Crystal record: LaAuS2 (P21/m)

The starting structure is a calculated one from the Alexandria database (agm003138027).

How was it computed?
Structure relaxed by PBEsol in our DFT code. Also run on that structure: the hybrid HSE06 (our DFT code). Relaxed separately: the machine-learned potential PET-OMat-S.

Computing times, on virtual CPUs of a shared AMD EPYC server
Method | k-points | One run
PBEsol (our DFT code) | 6×5×3 | 46 s on 1 CPU
r2SCAN (Quantum ESPRESSO) | 6×5×3 | not given
HSEsol (our DFT code) | 3×3×2 | 46 s on 1 CPU
HSE06 (our DFT code) | 3×3×2 | 44 s on 1 CPU
PET-OMat-S | n/a | under 1 s on 1 CPU
One run is the wall time to compute the 8-atom cell from scratch, at fixed geometry with those k-points, plus any analysis of its bands, orbitals and charges, which differs between methods.

The formation energy's elemental references include the S8 molecule.

Where are the atoms?
data_LaAuS2
_symmetry_space_group_name_H-M 'P21/m'
_symmetry_Int_Tables_number 11
_cell_length_a 4.446
_cell_length_b 5.568
_cell_length_c 10.006
_cell_angle_alpha 90
_cell_angle_beta 101.63
_cell_angle_gamma 90
loop_
_atom_site_label
_atom_site_fract_x
_atom_site_fract_y
_atom_site_fract_z
S1 0.7235 0.25 0.4413
S2 0.1093 0.75 0.187
La1 0.3064 0.25 0.626
Au1 0 0 0

La has 6 S at 2.86 to 2.88 Å.

What is known of its stability?
At 0 K, PBEsol finds almost no stiffness against one strain.

What does the calculation predict?
Band gap (eV): PBEsol gives 1.41, HSE06 gives 2.28
Formation energy (eV/atom): PBEsol gives −1.314, PET-OMat-S gives −1.378
Volume per atom (Å³): PBEsol gives 30.33, PET-OMat-S gives 31.61
Bulk modulus (GPa): PET-OMat-S gives 44
Long-wavelength refractive index: PBEsol gives 2.52

In PBEsol the gap is nearly direct; the valence edge is mainly Au d and S p; the conduction edge is mainly La d and La f. PBEsol in the program GPAW has no result, as its relaxation didn't settle in 14 steps. PBEsol in the program VASP has no result, as it relaxes the crystal to another structure.